Relaxed structures: Ga2AlAs3

In Ga2AlAs3, one Al atom in 4 (site 2 of 2) was replaced by Zn, Cd or In. All runs used one cell of 24 atoms, in which the atoms and the lattice relaxed.

Ga2AlAs3 (R3), relaxed in r2SCAN+D3(BJ)-ATM:
{"group": "R3", "cell": {"a": 6.898, "c": 19.693}, "sites": [["Al", "3a", 0, 0, 0.6664], ["Al", "3a", 0, 0, 0.9996], ["As", "3a", 0, 0, 0.1244], ["As", "3a", 0, 0, 0.4581], ["As", "3a", 0, 0, 0.7912], ["As", "9b", 0.0001, 0.667, 0.2914], ["Ga", "3a", 0, 0, 0.3334], ["Ga", "9b", 0.0005, 0.6669, 0.8336]]}

Zn substituting for Al (site 2 of 2) in Ga2AlAs3 (R3), 1 in 4, relaxed in r2SCAN:
24
Lattice="-6.899 0 0 3.4495 5.9747 0 0 -3.9831 -13.2282" pbc="T T T"
As -3.449 -1.992 -10.768
As 0 0 -10.778
As -3.449 1.992 -10.785
Ga -5.762 -2.008 -9.915
Ga -2.308 0.019 -9.915
Ga 1.171 1.989 -9.915
As -5.751 -1.987 -7.453
As -2.295 -0.001 -7.453
As 1.147 1.988 -7.453
Al 0 0 -6.591
Ga -3.449 1.992 -6.612
Al 0 3.983 -6.611
As -3.449 1.992 -4.155
As 0 3.983 -4.154
As 0 0 -4.131
Ga -2.31 -0.002 -3.267
Ga 1.154 2.002 -3.267
Ga -2.293 3.975 -3.267
As -2.292 0 -0.834
As 1.146 1.984 -0.834
As -2.304 3.99 -0.834
Zn 0 0 -0.004
Al -3.449 1.992 -0.024
Ga 0 3.983 -0.037

Zn substituting for Al (site 2 of 2) in Ga2AlAs3 (R3), 1 in 4, relaxed in PBEsol:
24
Lattice="-6.8865 0 0 3.4432 5.9639 0 0 -3.9759 -13.2049" pbc="T T T"
As 0 0 -10.761
As -3.443 1.988 -10.778
As -3.443 -1.988 -10.748
Ga -5.752 -2.006 -9.901
Ga -2.304 0.021 -9.901
Ga 1.17 1.985 -9.901
As -5.743 -1.986 -7.443
As -2.292 0.002 -7.443
As 1.148 1.984 -7.443
Al 0 0 -6.578
Ga -3.443 1.988 -6.598
Al 0 3.976 -6.6
As 0 0 -4.119
As -3.443 1.988 -4.145
As 0 3.976 -4.143
Ga -2.306 -0.002 -3.259
Ga 1.152 1.998 -3.259
Ga -2.289 3.967 -3.259
As -2.278 -0.002 -0.828
As 1.137 1.974 -0.828
As -2.302 3.992 -0.828
Zn 0 0 -0.005
Al -3.443 1.988 -0.026
Ga 0 3.976 -0.037

Zn substituting for Al (site 2 of 2) in Ga2AlAs3 (R3), 1 in 4, relaxed in r2SCAN+D3(BJ)-ATM:
24
Lattice="-6.8719 0 0 3.4359 5.9512 0 0 -3.9675 -13.181" pbc="T T T"
As -3.436 -1.984 -10.729
As 0 0 -10.741
As -3.436 1.984 -10.748
Ga -5.739 -2 -9.88
Ga -2.299 0.019 -9.88
Ga 1.166 1.981 -9.88
As -5.728 -1.979 -7.427
As -2.286 -0.001 -7.427
As 1.142 1.98 -7.427
Al 0 0 -6.567
Ga -3.436 1.984 -6.588
Al 0 3.967 -6.588
As 0 0 -4.116
As -3.436 1.984 -4.14
As 0 3.967 -4.139
Ga -2.301 -0.002 -3.255
Ga 1.149 1.994 -3.255
Ga -2.284 3.959 -3.255
As -2.282 0 -0.83
As 1.141 1.976 -0.83
As -2.295 3.975 -0.83
Zn 0 0 -0.003
Al -3.436 1.984 -0.023
Ga 0 3.967 -0.035

Cd substituting for Al (site 2 of 2) in Ga2AlAs3 (R3), 1 in 4, relaxed in r2SCAN:
24
Lattice="-6.9422 0 0 3.4711 6.0121 0 0 -4.0081 -13.3165" pbc="T T T"
As -3.471 -2.004 -10.823
As 0 0 -10.847
As -3.471 2.004 -10.725
Ga -5.791 -2.002 -9.952
Ga -2.309 0.004 -9.952
Ga 1.158 1.997 -9.952
As -5.785 -1.984 -7.485
As -2.297 -0.01 -7.485
As 1.14 1.994 -7.485
Al -3.471 -2.004 -6.661
Ga -3.471 2.004 -6.687
Al 0 0 -6.6
As -3.471 2.004 -4.225
As 0 4.008 -4.208
As 0 0 -4.128
Ga -2.349 0.002 -3.326
Ga 1.176 2.034 -3.326
Ga -2.298 3.977 -3.326
As -2.439 0.005 -0.895
As 1.224 2.11 -0.895
As -2.256 3.897 -0.895
Cd 0 0 -0.01
Al -3.471 2.004 -0.001
Ga 0 4.008 -0.029

Cd substituting for Al (site 2 of 2) in Ga2AlAs3 (R3), 1 in 4, relaxed in PBEsol:
24
Lattice="-6.9274 0 0 3.4637 5.9993 0 0 -3.9995 -13.2912" pbc="T T T"
Al -3.464 -2 -13.288
As -3.464 -2 -10.798
As 0 0 -10.83
As -3.464 2 -10.718
Ga -5.781 -1.997 -9.936
Ga -2.303 0.006 -9.936
Ga 1.157 1.992 -9.936
As -5.776 -1.981 -7.475
As -2.291 -0.007 -7.475
As 1.14 1.988 -7.475
Ga -3.464 2 -6.675
Al -3.464 -2 -6.65
Al 0 0 -6.582
As -3.464 2 -4.218
As 0 4 -4.197
As 0 0 -4.114
Ga -2.344 0.002 -3.318
Ga 1.174 2.029 -3.318
Ga -2.293 3.968 -3.318
As -2.422 0.004 -0.888
As 1.214 2.096 -0.888
As -2.256 3.9 -0.888
Cd 0 0 -0.011
Ga 0 4 -0.028

Cd substituting for Al (site 2 of 2) in Ga2AlAs3 (R3), 1 in 4, relaxed in r2SCAN+D3(BJ)-ATM:
24
Lattice="-6.9145 0 0 3.4573 5.9881 0 0 -3.9921 -13.2698" pbc="T T T"
Al -3.457 -1.996 -13.268
As -3.457 -1.996 -10.784
As 0 0 -10.81
As -3.457 1.996 -10.688
Ga -5.768 -1.993 -9.917
Ga -2.299 0.004 -9.917
Ga 1.153 1.989 -9.917
As -5.763 -1.976 -7.46
As -2.287 -0.01 -7.46
As 1.135 1.985 -7.46
Ga -3.457 1.996 -6.664
Al -3.457 -1.996 -6.638
Al 0 0 -6.575
As -3.457 1.996 -4.212
As 0 3.992 -4.193
As 0 0 -4.113
Ga -2.34 0.002 -3.315
Ga 1.172 2.026 -3.315
Ga -2.289 3.961 -3.315
As -2.429 0.005 -0.892
As 1.219 2.101 -0.892
As -2.247 3.882 -0.892
Cd 0 0 -0.01
Ga 0 3.992 -0.026

In substituting for Al (site 2 of 2) in Ga2AlAs3 (R3), 1 in 4, relaxed in r2SCAN:
24
Lattice="-6.9661 0 0 3.483 6.0328 0 0 -4.0219 -13.2599" pbc="T T T"
Al -3.483 -2.011 -13.255
As -3.483 -2.011 -10.775
As 0 0 -10.785
As -3.483 2.011 -10.649
Ga -5.799 -1.993 -9.914
Ga -2.31 -0.014 -9.914
Ga 1.142 2.007 -9.914
As -5.804 -1.997 -7.448
As -2.31 -0.008 -7.448
As 1.148 2.004 -7.448
Ga -3.483 2.011 -6.659
Al -3.483 -2.011 -6.641
Al 0 0 -6.601
As -3.483 2.011 -4.192
As 0 4.022 -4.181
As 0 0 -4.123
Ga -2.345 0 -3.339
Ga 1.173 2.031 -3.339
Ga -2.31 4.002 -3.339
As -2.449 0.003 -0.883
As 1.227 2.12 -0.883
As -2.261 3.911 -0.883
In 0 0 -0.004
Ga 0 4.022 -0.005

In substituting for Al (site 2 of 2) in Ga2AlAs3 (R3), 1 in 4, relaxed in PBEsol:
24
Lattice="-6.9562 0 0 3.4781 6.0243 0 0 -4.0162 -13.2343" pbc="T T T"
Al -3.478 -2.008 -13.225
As 0 0 -10.765
As -3.478 -2.008 -10.749
As -3.478 2.008 -10.631
Ga -5.792 -1.99 -9.896
Ga -2.305 -0.014 -9.896
Ga 1.141 2.003 -9.896
As -5.799 -1.996 -7.435
As -2.307 -0.004 -7.435
As 1.15 2 -7.435
Al -3.478 -2.008 -6.631
Al 0 0 -6.585
Ga -3.478 2.008 -6.647
As -3.478 2.008 -4.184
As 0 4.016 -4.172
As 0 0 -4.11
Ga -2.342 0 -3.334
Ga 1.171 2.028 -3.334
Ga -2.307 3.996 -3.334
As -2.444 0.001 -0.881
As 1.223 2.116 -0.881
As -2.257 3.907 -0.881
In 0 0 -0.006
Ga 0 4.016 -0.003

In substituting for Al (site 2 of 2) in Ga2AlAs3 (R3), 1 in 4, relaxed in r2SCAN+D3(BJ)-ATM:
24
Lattice="-6.9394 0 0 3.4697 6.0097 0 0 -4.0065 -13.2113" pbc="T T T"
Al -3.47 -2.003 -13.205
As -3.47 -2.003 -10.735
As 0 0 -10.746
As -3.47 2.003 -10.61
Ga -5.777 -1.985 -9.877
Ga -2.3 -0.015 -9.877
Ga 1.138 1.999 -9.877
As -5.783 -1.989 -7.421
As -2.301 -0.007 -7.421
As 1.144 1.996 -7.421
Al -3.47 -2.003 -6.618
Al 0 0 -6.575
Ga -3.47 2.003 -6.635
As -3.47 2.003 -4.177
As 0 4.006 -4.167
As 0 0 -4.107
Ga -2.336 0 -3.328
Ga 1.168 2.023 -3.328
Ga -2.302 3.986 -3.328
As -2.44 0.003 -0.88
As 1.222 2.112 -0.88
As -2.252 3.895 -0.88
In 0 0 -0.004
Ga 0 4.006 -0.004
